Relaxed structures: ScCoSi

In ScCoSi, every Sc atom was replaced by Ti, Mn or Dy. Each began in the structure of ScCoSi, and the atoms and the lattice relaxed within its symmetry.

TiCoSi (Pnma), relaxed in LDA (VASP):
{"group": "Pnma", "cell": {"a": 6.019, "b": 3.651, "c": 6.757}, "sites": [["Co", "4c", 0.1446, 0.25, 0.0662], ["Si", "4c", 0.2276, 0.75, 0.8875], ["Ti", "4c", 0.0142, 0.25, 0.6931]]}
